Fe2Zr3Si4 (C2/m)

The starting structure is a calculated one from the Alexandria database (agm003338336).

The geometry is from r2SCAN (our DFT code, 500 eV cutoff) under symmetry constraints. Single-point runs followed with the hybrid HSE06 (our DFT code). Values from PBEsol (our DFT code) follow a separate relaxation.

Computing times, on virtual CPUs of a shared AMD EPYC server
Method | k-points | One run
r2SCAN (our DFT code) | 8×8×4 | 59 s on 1 CPU
r2SCAN (GPAW) | 8×8×4 | not given
PBEsol (our DFT code) | 8×8×4 | 45 s on 1 CPU
r2SCAN (our DFT code, second run) | 8×8×4 | 46 s on 1 CPU
OFR2 (VASP) | 8×8×4 | not given
HISS (our DFT code) | 8×8×4 | 51 s on 6 CPUs
HSE06 (our DFT code) | 8×8×4 | 48 s on 6 CPUs
PBEsol+DMFT (w2dynamics) | 10×10×6 | not given
One run is the wall time to compute the 9-atom cell from scratch, at fixed geometry with those k-points, plus any analysis of its bands, orbitals and charges, which differs between methods. DMFT's k-points and times are for primitive cells, which can have fewer atoms, and one run covers its bands and all the iterations of its loop.

The properties listed below are for a state with no moment on Fe. HSE06 tends to make a metal's bands too wide and its moments too large, so a GGA is often nearer to measurement. The density of states is a broadened average over interpolated bands, and can be 20% or more from the value at the Fermi level itself.

The crystal is monoclinic (C2/m). Its primitive cell in JSON:
{"lattice_angstrom": [[4.9363, -1.9566, 0.0145], [4.9363, 1.9566, 0.0145], [-2.4059, 0.0, 7.1335]], "species": ["Si", "Si", "Si", "Si", "Fe", "Fe", "Zr", "Zr", "Zr"], "fractional": [[0.0932, 0.0932, 0.404], [0.9068, 0.9068, 0.596], [0.2849, 0.2849, 0.9232], [0.7151, 0.7151, 0.0768], [0.312, 0.312, 0.6357], [0.688, 0.688, 0.3643], [0.0, 0.0, 0.0], [0.3742, 0.3742, 0.307], [0.6258, 0.6258, 0.693]]}

Property | Method and value
Formation energy (eV/atom) | r2SCAN gives −0.686, PBEsol gives −0.859
Volume per atom (Å³) | r2SCAN gives 15.33, PBEsol gives 15.07
Bulk modulus (GPa) | PBEsol gives 171
Density of states at E_F (states/eV per atom) | r2SCAN gives 0.46, HSE06 gives 0.26, PBEsol gives 0.52

It has no band gap in r2SCAN, and the states at the Fermi level are mainly Fe d and Zr d. It has none in HISS or HSE06 either. Dynamical mean-field theory (PBEsol+DMFT in w2dynamics; U = 6.6 eV and J = 0.82 eV on Fe d) describes the paramagnet at 600 K. Such results depend on U and J. The paramagnet is a Fermi liquid. It has a mass enhancement of 1.2 and no large unscreened d moment.

At 0 K, PBEsol finds no imaginary vibration at the zone centre.